Orthorhombic Sc8Ag4Zn3Cd from first principles

This crystal was built from Sc2AgZn (Pmma) by replacing 25% of the Zn by Cd in an ordered pattern.

The geometry is from r2SCAN (VASP, 450 eV cutoff) under symmetry constraints. Values from PBEsol (VASP) and the machine-learned potential PET-OMat-S follow a separate relaxation.

Computing times, on virtual CPUs of a shared Intel Xeon server
Method | k-points | One run
r2SCAN (VASP) | 6×6×6 | 6.9 min on 16 CPUs
PBEsol (VASP) | 6×6×6 | 4.1 min on 8 CPUs
PET-OMat-S | n/a | under 1 s on 1 CPU
One run is the wall time to compute the 16-atom cell from scratch, at fixed geometry with those k-points, plus any analysis of its bands, orbitals and charges, which differs between methods.

The density of states is a broadened average over interpolated bands, and can be 20% or more from the value at the Fermi level itself.

Formation energy (eV/atom): r2SCAN gives −0.337, PBEsol gives −0.327, PET-OMat-S gives −0.321
Volume per atom (Å³): r2SCAN gives 19.69, PBEsol gives 19.11, PET-OMat-S gives 20.03
Bulk modulus (GPa): PET-OMat-S gives 75
Density of states within 0.4 eV of E_F (states/eV per atom): r2SCAN gives 0.80, PBEsol gives 0.95

It has no band gap in r2SCAN, and the states at the Fermi level are mainly Sc d.

At 0 K, PET-OMat-S finds no imaginary vibration in a supercell of 64 atoms. Its r2SCAN energy of mixing from Sc2AgZn and Sc2AgCd in the Pmma structure is +6 meV/atom.

The crystal is orthorhombic, Fmm2 (No. 42), with a = 6.821 Å, b = 9.620 Å, c = 19.209 Å. Its sites are Sc 8d (0.241, 0, 0.1882), 8b (1/4, 1/4, 0.0648), 8d (0.258, 0, 0.4370), 8b (1/4, 1/4, 0.3100); Cd 4a (0, 0, 0.5639); Zn 4a (0, 0, 0.0634), 8c (0, 0.254, 0.1866); Ag 4a (0, 0, 0.3143), 4a (0, 0, 0.8089), 8c (0, 0.246, 0.4382).